Relaxed structures: LiAgCl2

The amount of Mg in LiAgCl2 was varied, by putting it in place of one Ag atom in cells of 28 and 16 atoms. In each cell the atoms and the lattice relaxed.

LiAgCl2 (R3m), relaxed in SCAN (VASP):
{"group": "R3m", "cell": {"a": 3.94, "c": 20.39}, "sites": [["Ag", "3a", 0, 0, 0.3824], ["Cl", "3a", 0, 0, 0.5053], ["Cl", "3a", 0, 0, 0.9883], ["Li", "3a", 0, 0, 0.874]]}

LiAgCl2 (R3m), relaxed in PBE (SIESTA):
{"group": "R3m", "cell": {"a": 4.11, "c": 20.53}, "sites": [["Ag", "3a", 0, 0, 0.3798], ["Cl", "3a", 0, 0, 0.5061], ["Cl", "3a", 0, 0, 0.9908], ["Li", "3a", 0, 0, 0.8733]]}

Mg substituting for Ag in LiAgCl2 (R3m), 14.3% Mg, relaxed in PBEsol (VASP):
{"group": "R3", "cell": {"a": 10.494, "c": 19.901}, "sites": [["Ag", "9b", 0.031, 0.8646, 0.5677], ["Ag", "9b", 0.1662, 0.4302, 0.9057], ["Cl", "3a", 0, 0, 0.3012], ["Cl", "3a", 0, 0, 0.7919], ["Cl", "9b", 0.0158, 0.7971, 0.9512], ["Cl", "9b", 0.0443, 0.7981, 0.4448], ["Cl", "9b", 0.1162, 0.3986, 0.301], ["Cl", "9b", 0.1485, 0.4352, 0.7804], ["Li", "3a", 0, 0, 0.4228], ["Li", "9b", 0.0463, 0.8101, 0.0738], ["Li", "9b", 0.1345, 0.4212, 0.4162], ["Mg", "3a", 0, 0, 0.9118]]}

Mg substituting for Ag in LiAgCl2 (R3m), 14.3% Mg, relaxed in PBE (SIESTA):
{"group": "R3", "cell": {"a": 10.812, "c": 20.674}, "sites": [["Ag", "9b", 0.0645, 0.2363, 0.761], ["Ag", "9b", 0.1652, 0.1351, 0.4335], ["Cl", "3a", 0, 0, 0.2052], ["Cl", "3a", 0, 0, 0.6998], ["Cl", "9b", 0.0463, 0.2316, 0.8864], ["Cl", "9b", 0.049, 0.2657, 0.3638], ["Cl", "9b", 0.1318, 0.7103, 0.2234], ["Cl", "9b", 0.135, 0.6848, 0.7146], ["Li", "3a", 0, 0, 0.5799], ["Li", "9b", 0.0471, 0.246, 0.2501], ["Li", "9b", 0.1432, 0.7124, 0.5932], ["Mg", "3a", 0, 0, 0.0872]]}

Mg substituting for Ag in LiAgCl2 (R3m), 25% Mg, spin-polarized, relaxed in PBEsol (VASP) (doubtful):
16
Lattice="6.6871 -3.8623 -0.1874 6.4934 3.551 -0.681 -2.3412 3.3323 6.9866" pbc="T T T"
Cl 6.426 -0.378 -0.199
Cl 3.126 1.529 -0.107
Mg 8.685 -0.411 0.447
Ag 5.724 -2.787 0.657
Ag 1.426 -0.304 0.777
Ag 5.624 1.988 1.003
Cl 8.867 -0.21 2.829
Cl 5.71 -1.995 3.13
Cl 2.223 0.019 3.228
Cl 5.625 1.863 3.592
Li 4.47 -0.148 3.823
Li 8.022 1.824 4.037
Li 4.413 3.908 4.138
Li 1.132 1.779 4.202
Cl 10.273 2.119 4.989
Cl 7.316 4.668 6.122

Mg substituting for Ag in LiAgCl2 (R3m), 25% Mg, spin-polarized, relaxed in PBE (SIESTA):
16
Lattice="6.9486 -4.0134 -0.1947 6.7221 3.6461 -0.7095 -2.4458 3.4437 7.1818" pbc="T T T"
Cl 6.722 -0.392 -0.219
Cl 3.226 1.628 -0.121
Mg 9.019 -0.434 0.433
Ag 5.975 -2.875 0.661
Ag 1.485 -0.282 0.787
Ag 5.862 2.095 1.064
Cl 9.186 -0.264 2.871
Cl 5.911 -2.1 3.244
Cl 2.297 -0.013 3.345
Cl 5.808 1.873 3.719
Li 4.615 -0.203 3.957
Li 1.156 1.82 4.225
Li 8.285 1.845 4.158
Li 4.566 3.993 4.262
Cl 10.601 2.078 5.106
Cl 7.562 4.786 6.283
